Monoclinic SrAgSbSe3 from first principles

SrAgSbSe3 was built from BaAgSbSe3 (P21/m) by replacing Ba by Sr.

We optimised the atoms and lattice with plane-wave PBEsol in our DFT code, keeping the symmetry. For comparison we relaxed it with the hybrid HSE06 (our DFT code) and the machine-learned potential PET-OMat-S+D3(BJ).

Computing times, on virtual CPUs of a shared AMD EPYC server
Method | k-points | One run
PBEsol (our DFT code) | 3×7×3 | 56 s on 1 CPU
r2SCAN (our DFT code) | 3×7×3 | 54 s on 1 CPU
MS1 (VASP) | 3×7×3 | not given
HSE06 (our DFT code) | 2×4×2 | 91 s on 2 CPUs
PET-OMat-S+D3(BJ) | n/a | under 1 s on 1 CPU
One run is the wall time to compute the 12-atom cell from scratch, at fixed geometry with those k-points, plus any analysis of its bands, orbitals and charges, which differs between methods. Semilocal runs correct the energies, forces and stresses of HSE06 (our DFT code) for a coarse k-mesh, and a single run's time leaves them out.

Spin-orbit coupling is left out of the properties listed below, though the crystal holds Sb. The HSE06 k-mesh is coarse, which can put its gap about 0.05 eV off.

data_SrAgSbSe3
_symmetry_space_group_name_H-M 'P21/m'
_symmetry_Int_Tables_number 11
_cell_length_a 8.348
_cell_length_b 4.145
_cell_length_c 9.149
_cell_angle_alpha 90
_cell_angle_beta 103.54
_cell_angle_gamma 90
loop_
_atom_site_label
_atom_site_fract_x
_atom_site_fract_y
_atom_site_fract_z
Se1 0.0978 0.75 0.3855
Se2 0.4353 0.25 0.6578
Se3 0.2552 0.25 0.0137
Ag1 0.0853 0.75 0.0903
Sb1 0.3242 0.25 0.3466
Sr1 0.8066 0.25 0.248

At 0 K, PBEsol finds no imaginary vibration at the zone centre, though r2SCAN in our DFT code finds a vibration that is very soft or unstable.

Band gap (eV): PBEsol gives 0.66, HSE06 gives 1.18
Formation energy (eV/atom): PBEsol gives −0.790, HSE06 gives −0.860, PET-OMat-S+D3(BJ) gives −0.804
Volume per atom (Å³): PBEsol gives 25.65, HSE06 gives 26.94, PET-OMat-S+D3(BJ) gives 25.55
Bulk modulus (GPa): PBEsol gives 43, PET-OMat-S+D3(BJ) gives 42
Harmonic-mean electron mass (m_e): PBEsol gives 0.219, HSE06 gives 0.239

In PBEsol the gap is indirect; the valence edge is mainly Se p.